Pb2MgN6Ge6O6 (R-3)

This crystal was modelled from Ba2MgN6C6O6 (R-3) by replacing C by Ge, then replacing Ba by Pb.

Method
VASP relaxed the cell in HSE06, with PBE PAW potentials (N, O, Mg, Ge_d, Pb_d), a 520 eV cutoff, Gaussian smearing of 0.02 eV, 25% exact exchange screened at 0.2 1/Å, and energies, forces and stresses corrected to twice the k-points along each axis by r2SCAN's change. A copy was also relaxed with r2SCAN (VASP) and the machine-learned potential MACE-MPA-0.

Computing times, on virtual CPUs of a shared Intel Xeon server
Method | k-points | One run
HSE06 (VASP) | 2×2×2 | 7.9 min on 16 CPUs
r2SCAN (VASP) | 3×3×3 | 4.6 min on 2 CPUs
revTPSS (VASP) | 3×3×3 | 6.6 min on 1 CPU
HSE12s (VASP) | 2×2×2 | 3.6 min on 16 CPUs
MACE-MPA-0 | n/a | under 1 s on 1 CPU
One run is the wall time to compute the 21-atom cell from scratch, at fixed geometry with those k-points, plus any analysis of its bands, orbitals and charges, which differs between methods. Semilocal runs correct the energies, forces and stresses of HSE06 (VASP) for a coarse k-mesh, and a single run's time leaves them out.

Spin-orbit coupling is left out of the properties listed below, though the crystal holds Pb. The HSE06 k-mesh is coarse, which can put its gap about 0.05 eV off.

Structure
{"space_group": "R-3 (No. 148, hexagonal axes)", "abc_angstrom": [8.58, 8.58, 17.065], "angles": [90, 90, 120], "sites": [["Ge", "18f", 0.2357, 0.4213, 0.1097], ["N", "18f", 0.0849, 0.5173, 0.1072], ["O", "18f", 0.1536, 0.2021, 0.0814], ["Mg", "3a", 0, 0, 0], ["Pb", "6c", 0, 0, 0.1804]]}

Stability
At 0 K, MACE-MPA-0 finds a vibration that is very soft or unstable.

Properties
Property | HSE06 | r2SCAN | MACE-MPA-0
Band gap (eV) | 4.14 | 3.06 | n/a
Formation energy (eV/atom) | −0.695 | −0.772 | −0.747
Volume per atom (Å³) | 17.27 | 15.43 | 16.78
Harmonic-mean electron mass (m_e) | n/a | 1.228 | n/a
Harmonic-mean hole mass (m_e) | n/a | 3.41 | n/a

In HSE06 the gap is indirect.